Computed properties of TaNbAl6 (P4/nmm)

TaNbAl6 was modelled from TaAl3 (I4/mmm) by making a 2 + 2 superlattice of Ta and Nb (001) planes.

r2SCAN: meta-GGA DFT (our DFT code), gave the structure
HSE06: hybrid DFT (our DFT code), relaxed for itself
PBEsol: plane-wave DFT (our DFT code), relaxed for itself

Computing times, on virtual CPUs of a shared AMD EPYC server
Method | k-points | One run
r2SCAN (our DFT code) | 9×9×2 | 64 s on 1 CPU
r2SCAN (GPAW) | 9×9×2 | not given
PBEsol (our DFT code) | 9×9×2 | 48 s on 1 CPU
MS-PBEl (VASP) | 9×9×2 | not given
HSE06 (our DFT code) | 9×9×2 | 45 s on 6 CPUs
One run is the wall time to compute the 16-atom cell from scratch, at fixed geometry with those k-points, plus any analysis of its bands, orbitals and charges, which differs between methods.

HSE06 tends to make a metal's bands too wide and its moments too large, so a GGA is often nearer to measurement. The density of states is a broadened average over interpolated bands, and can be 20% or more from the value at the Fermi level itself.

The crystal is tetragonal (P4/nmm). Its primitive cell in fractional coordinates:
a, b, c = 3.835, 3.835, 17.083 Å; α, β, γ = 90°, 90°, 90°
Al 0.5 0.5 0.0002
Al 0.5 0.5 0.4999
Al 0 0 0.2498
Al 0 0 0.7501
Al 0.5 0 0.125
Al 0.5 0 0.625
Al 0 0.5 0.3759
Al 0 0.5 0.8741
Al 0 0.5 0.125
Al 0 0.5 0.625
Al 0.5 0 0.3759
Al 0.5 0 0.8741
Nb 0 0 0.9994
Nb 0.5 0.5 0.2506
Ta 0 0 0.5006
Ta 0.5 0.5 0.7494

Formation energy (eV/atom): r2SCAN gives −0.430, HSE06 gives −0.461, PBEsol gives −0.378
Volume per atom (Å³): r2SCAN gives 15.70, HSE06 gives 15.70, PBEsol gives 15.62
Bulk modulus (GPa): HSE06 gives 139, PBEsol gives 136
Density of states within 0.4 eV of E_F (states/eV per atom): r2SCAN gives 0.14, HSE06 gives 0.11, PBEsol gives 0.17
Shear modulus (GPa): HSE06 gives 116, PBEsol gives 110
Debye temperature from elasticity (K): HSE06 gives 588, PBEsol gives 572

It has no band gap in r2SCAN, and the states at the Fermi level are mainly Nb d and Ta d. It has none in HSE06 either.

At 0 K, PBEsol finds no imaginary vibration at the zone centre.